Relaxed structures: Hf4AuSnN2

In Hf4AuSnN2, every Au atom was replaced by As or Ag. Each began in the structure of Hf4AuSnN2, and the atoms and the lattice relaxed within its symmetry.

Hf4AuSnN2 (P-6m2), relaxed in r2SCAN+rVV10 (our DFT code):
{"group": "P-6m2", "cell": {"a": 3.246, "c": 14.079}, "sites": [["Au", "1e", "2/3", "1/3", 0], ["Hf", "2g", 0, 0, 0.1555], ["Hf", "2i", "2/3", "1/3", 0.3325], ["N", "2h", "1/3", "2/3", 0.2413], ["Sn", "1b", 0, 0, 0.5]]}

Hf4AuSnN2 (P-6m2), relaxed in OFR2 (VASP):
{"group": "P-6m2", "cell": {"a": 3.236, "c": 14.029}, "sites": [["Au", "1e", "2/3", "1/3", 0], ["Hf", "2g", 0, 0, 0.1555], ["Hf", "2i", "2/3", "1/3", 0.3321], ["N", "2h", "1/3", "2/3", 0.2414], ["Sn", "1b", 0, 0, 0.5]]}

Hf4AsSnN2 (P-6m2), relaxed in PBEsol (our DFT code):
{"group": "P-6m2", "cell": {"a": 3.311, "c": 13.185}, "sites": [["As", "1e", "2/3", "1/3", 0], ["Hf", "2g", 0, 0, 0.1422], ["Hf", "2i", "2/3", "1/3", 0.324], ["N", "2h", "1/3", "2/3", 0.2341], ["Sn", "1b", 0, 0, 0.5]]}

Hf4AsSnN2 (P-6m2), relaxed in r2SCAN+rVV10 (our DFT code):
{"group": "P-6m2", "cell": {"a": 3.334, "c": 13.164}, "sites": [["As", "1e", "2/3", "1/3", 0], ["Hf", "2g", 0, 0, 0.1416], ["Hf", "2i", "2/3", "1/3", 0.3241], ["N", "2h", "1/3", "2/3", 0.2331], ["Sn", "1b", 0, 0, 0.5]]}

Hf4AsSnN2 (P-6m2), relaxed in OFR2 (VASP):
{"group": "P-6m2", "cell": {"a": 3.322, "c": 13.134}, "sites": [["As", "1e", "2/3", "1/3", 0], ["Hf", "2g", 0, 0, 0.1421], ["Hf", "2i", "2/3", "1/3", 0.324], ["N", "2h", "1/3", "2/3", 0.2336], ["Sn", "1b", 0, 0, 0.5]]}

Hf4AgSnN2 (P-6m2), relaxed in PBEsol (our DFT code):
{"group": "P-6m2", "cell": {"a": 3.217, "c": 14.267}, "sites": [["Ag", "1e", "2/3", "1/3", 0], ["Hf", "2g", 0, 0, 0.1604], ["Hf", "2i", "2/3", "1/3", 0.3341], ["N", "2h", "1/3", "2/3", 0.2453], ["Sn", "1b", 0, 0, 0.5]]}

Hf4AgSnN2 (P-6m2), relaxed in r2SCAN+rVV10 (our DFT code):
{"group": "P-6m2", "cell": {"a": 3.225, "c": 14.333}, "sites": [["Ag", "1e", "2/3", "1/3", 0], ["Hf", "2g", 0, 0, 0.1604], ["Hf", "2i", "2/3", "1/3", 0.3348], ["N", "2h", "1/3", "2/3", 0.2452], ["Sn", "1b", 0, 0, 0.5]]}

Hf4AgSnN2 (P-6m2), relaxed in OFR2 (VASP):
{"group": "P-6m2", "cell": {"a": 3.216, "c": 14.276}, "sites": [["Ag", "1e", "2/3", "1/3", 0], ["Hf", "2g", 0, 0, 0.1603], ["Hf", "2i", "2/3", "1/3", 0.3343], ["N", "2h", "1/3", "2/3", 0.2451], ["Sn", "1b", 0, 0, 0.5]]}

Hf4AsSnN2 (P-6m2), held on the lattice of Hf4AuSnN2, relaxed in r2SCAN (our DFT code):
{"group": "P-6m2", "cell": {"a": 3.258, "c": 14.114}, "sites": [["As", "1e", "2/3", "1/3", 0], ["Hf", "2g", 0, 0, 0.1406], ["Hf", "2i", "2/3", "1/3", 0.3218], ["N", "2h", "1/3", "2/3", 0.2302], ["Sn", "1b", 0, 0, 0.5]]}

Hf4AsSnN2 (P-6m2), held on the lattice of Hf4AuSnN2, relaxed in PBEsol (our DFT code):
{"group": "P-6m2", "cell": {"a": 3.233, "c": 14.054}, "sites": [["As", "1e", "2/3", "1/3", 0], ["Hf", "2g", 0, 0, 0.1422], ["Hf", "2i", "2/3", "1/3", 0.3226], ["N", "2h", "1/3", "2/3", 0.2321], ["Sn", "1b", 0, 0, 0.5]]}

Hf4AsSnN2 (P-6m2), held on the lattice of Hf4AuSnN2, relaxed in r2SCAN+rVV10 (our DFT code):
{"group": "P-6m2", "cell": {"a": 3.246, "c": 14.077}, "sites": [["As", "1e", "2/3", "1/3", 0], ["Hf", "2g", 0, 0, 0.1409], ["Hf", "2i", "2/3", "1/3", 0.3224], ["N", "2h", "1/3", "2/3", 0.2307], ["Sn", "1b", 0, 0, 0.5]]}

Hf4AsSnN2 (P-6m2), held on the lattice of Hf4AuSnN2, relaxed in OFR2 (VASP):
{"group": "P-6m2", "cell": {"a": 3.236, "c": 14.026}, "sites": [["As", "1e", "2/3", "1/3", 0], ["Hf", "2g", 0, 0, 0.1416], ["Hf", "2i", "2/3", "1/3", 0.3224], ["N", "2h", "1/3", "2/3", 0.2313], ["Sn", "1b", 0, 0, 0.5]]}
